Relaxed structures: Sc3Pt2Au

One point defect at a time was put into Sc3Pt2Au: Au-on-Sc antisite (8-fold site); Pt vacancy; Sc-on-Pt antisite. The perfect cell has 24 atoms. Its lattice was held, and the atoms relaxed.

A neutral Au-on-Sc antisite (8-fold site) in Sc3Pt2Au (P4/mmm), 24-atom cell, relaxed in r2SCAN:
{"group": "I4/mmm", "cell": {"a": 6.609, "c": 20.061}, "sites": [["Au", "2a", 0, 0, 0], ["Au", "8f", 0.25, 0.25, 0.25], ["Pt", "16m", 0.2388, 0.2388, 0.4168], ["Sc", "2b", 0, 0, 0.5], ["Sc", "4c", 0, 0.5, 0], ["Sc", "4e", 0, 0, 0.1506], ["Sc", "4e", 0, 0, 0.3354], ["Sc", "8g", 0, 0.5, 0.1626]]}

A neutral Au-on-Sc antisite (8-fold site) in Sc3Pt2Au (P4/mmm), 24-atom cell, relaxed in PBEsol:
{"group": "I4/mmm", "cell": {"a": 6.558, "c": 19.904}, "sites": [["Au", "2a", 0, 0, 0], ["Au", "8f", 0.25, 0.25, 0.25], ["Pt", "16m", 0.2394, 0.2394, 0.4171], ["Sc", "2b", 0, 0, 0.5], ["Sc", "4c", 0, 0.5, 0], ["Sc", "4e", 0, 0, 0.1513], ["Sc", "4e", 0, 0, 0.3353], ["Sc", "8g", 0, 0.5, 0.1625]]}

A neutral Au-on-Sc antisite (8-fold site) in Sc3Pt2Au (P4/mmm), 24-atom cell, relaxed in r2SCAN+SOC:
{"group": "I4/mmm", "cell": {"a": 6.606, "c": 19.989}, "sites": [["Au", "2a", 0, 0, 0], ["Au", "8f", 0.25, 0.25, 0.25], ["Pt", "16m", 0.2389, 0.2389, 0.4169], ["Sc", "2b", 0, 0, 0.5], ["Sc", "4c", 0, 0.5, 0], ["Sc", "4e", 0, 0, 0.151], ["Sc", "4e", 0, 0, 0.3351], ["Sc", "8g", 0, 0.5, 0.1627]]}

A neutral Pt vacancy in Sc3Pt2Au (P4/mmm), 24-atom cell, relaxed in r2SCAN:
{"group": "I4mm", "cell": {"a": 6.609, "c": 20.061}, "sites": [["Au", "2a", 0, 0, 0.0079], ["Au", "2a", 0, 0, 0.4937], ["Au", "4b", 0, 0.5, 0.0002], ["Pt", "2a", 0, 0, 0.1688], ["Pt", "2a", 0, 0, 0.6719], ["Pt", "2a", 0, 0, 0.827], ["Pt", "4b", 0, 0.5, 0.1664], ["Pt", "4b", 0, 0.5, 0.332], ["Sc", "8c", 0.2449, 0.2449, 0.2516], ["Sc", "8c", 0.2478, 0.2478, 0.5883], ["Sc", "8c", 0.2484, 0.2484, 0.9107]]}

A neutral Pt vacancy in Sc3Pt2Au (P4/mmm), 24-atom cell, relaxed in PBEsol:
{"group": "I4mm", "cell": {"a": 6.558, "c": 19.904}, "sites": [["Au", "2a", 0, 0, 0.0065], ["Au", "2a", 0, 0, 0.4944], ["Au", "4b", 0, 0.5, 0.0001], ["Pt", "2a", 0, 0, 0.1666], ["Pt", "2a", 0, 0, 0.6722], ["Pt", "2a", 0, 0, 0.8273], ["Pt", "4b", 0, 0.5, 0.1679], ["Pt", "4b", 0, 0.5, 0.3318], ["Sc", "8c", 0.245, 0.245, 0.2515], ["Sc", "8c", 0.2476, 0.2476, 0.5883], ["Sc", "8c", 0.2488, 0.2488, 0.9108]]}

A neutral Pt vacancy in Sc3Pt2Au (P4/mmm), 24-atom cell, relaxed in r2SCAN+SOC:
{"group": "I4mm", "cell": {"a": 6.606, "c": 19.989}, "sites": [["Au", "2a", 0, 0, 0.0079], ["Au", "2a", 0, 0, 0.4946], ["Au", "4b", 0, 0.5, 0.0005], ["Pt", "2a", 0, 0, 0.1678], ["Pt", "2a", 0, 0, 0.6708], ["Pt", "2a", 0, 0, 0.8256], ["Pt", "4b", 0, 0.5, 0.1671], ["Pt", "4b", 0, 0.5, 0.3324], ["Sc", "8c", 0.2448, 0.2448, 0.2515], ["Sc", "8c", 0.2479, 0.2479, 0.5881], ["Sc", "8c", 0.248, 0.248, 0.9109]]}

A neutral Sc-on-Pt antisite in Sc3Pt2Au (P4/mmm), 24-atom cell, relaxed in r2SCAN:
{"group": "I4mm", "cell": {"a": 6.609, "c": 20.061}, "sites": [["Au", "2a", 0, 0, 0.0081], ["Au", "2a", 0, 0, 0.4892], ["Au", "4b", 0, 0.5, 0.0024], ["Pt", "2a", 0, 0, 0.1861], ["Pt", "2a", 0, 0, 0.6549], ["Pt", "2a", 0, 0, 0.8436], ["Pt", "4b", 0, 0.5, 0.1653], ["Pt", "4b", 0, 0.5, 0.3283], ["Sc", "2a", 0, 0, 0.3259], ["Sc", "8c", 0.2359, 0.2359, 0.7474], ["Sc", "8c", 0.2432, 0.2432, 0.9149], ["Sc", "8c", 0.2487, 0.2487, 0.0877]]}

A neutral Sc-on-Pt antisite in Sc3Pt2Au (P4/mmm), 24-atom cell, relaxed in PBEsol:
{"group": "I4mm", "cell": {"a": 6.558, "c": 19.904}, "sites": [["Au", "2a", 0, 0, 0.014], ["Au", "2a", 0, 0, 0.4857], ["Au", "4b", 0, 0.5, 0.0017], ["Pt", "2a", 0, 0, 0.1772], ["Pt", "2a", 0, 0, 0.666], ["Pt", "2a", 0, 0, 0.8268], ["Pt", "4b", 0, 0.5, 0.165], ["Pt", "4b", 0, 0.5, 0.3321], ["Sc", "2a", 0, 0, 0.3333], ["Sc", "8c", 0.2371, 0.2371, 0.9143], ["Sc", "8c", 0.2448, 0.2448, 0.7477], ["Sc", "8c", 0.2462, 0.2462, 0.5878]]}

A neutral Sc-on-Pt antisite in Sc3Pt2Au (P4/mmm), 24-atom cell, relaxed in r2SCAN+SOC:
{"group": "I4mm", "cell": {"a": 6.606, "c": 19.989}, "sites": [["Au", "2a", 0, 0, 0.0064], ["Au", "2a", 0, 0, 0.4896], ["Au", "4b", 0, 0.5, 0.003], ["Pt", "2a", 0, 0, 0.1869], ["Pt", "2a", 0, 0, 0.6526], ["Pt", "2a", 0, 0, 0.8453], ["Pt", "4b", 0, 0.5, 0.1657], ["Pt", "4b", 0, 0.5, 0.3282], ["Sc", "2a", 0, 0, 0.3253], ["Sc", "8c", 0.2345, 0.2345, 0.7473], ["Sc", "8c", 0.2438, 0.2438, 0.9152], ["Sc", "8c", 0.2478, 0.2478, 0.0875]]}
